Monoclinic Hf3Zr3Ti2O16 from first principles

The starting structure is that of Zr3TiO8 (I-42m), with half of the Zr replaced by Hf in one ordered arrangement.

How was it computed?
GPAW relaxed the cell in PBE, with GPAW's PBE PAW data sets, plane waves to 800 eV, Gaussian smearing of 0.02 eV. That geometry also served for the hybrid PBE0 (VASP). A copy was also relaxed with the machine-learned potential SevenNet-l3i5.

Computing times, on virtual CPUs of a shared server
Method | k-points | One run
PBE (GPAW) | 5×5×3 | 10 min on 8 CPUs
PBE0 (VASP) | 3×3×2 | not given
SevenNet-l3i5 | n/a | 1.6 s on 1 CPU
One run is the wall time to compute the 24-atom cell from scratch, at fixed geometry with those k-points, plus any analysis of its bands, orbitals and charges, which differs between methods.

Where are the atoms?
Monoclinic, C2 (No. 5), with a = 11.520 Å, b = 5.072 Å, c = 10.106 Å, β = 114.2°
O 4c (0.1574, 0.245, 0.4626), 4c (0.3368, 0.173, 0.3241), 4c (0.0869, 0.722, 0.3952), 4c (0.0886, 0.178, 0.6716), 4c (0.3422, 0.835, 0.0262), 4c (0.1577, 0.737, 0.1813), 4c (0.4097, 0.315, 0.0962), 4c (0.0904, 0.253, 0.1798)
Ti 4c (0.0162, 0.998, 0.2624)
Zr 4c (0.2434, 0.042, 0.1182), 2a (0, 0.534, 0)
Hf 4c (0.2437, 0.499, 0.3643), 2b (0, 0.468, 1/2)

Ti has 4 O at 1.84 to 1.92 Å.

What does the calculation predict?
Band gap (eV): PBE gives 3.36, PBE0 gives 5.79
Formation energy (eV/atom): PBE gives −3.317, SevenNet-l3i5 gives −3.309
Volume per atom (Å³): PBE gives 11.22, SevenNet-l3i5 gives 11.30
Bulk modulus (GPa): SevenNet-l3i5 gives 181
Harmonic-mean hole mass (m_e): PBE gives 3.34

In PBE the gap is indirect; the valence edge is mainly O p; the conduction edge is mainly Ti d. mBJ in the program VASP has no result, as it failed a test of convergence.

What is known of its stability?
At 0 K, SevenNet-l3i5 finds no imaginary vibration at the zone centre.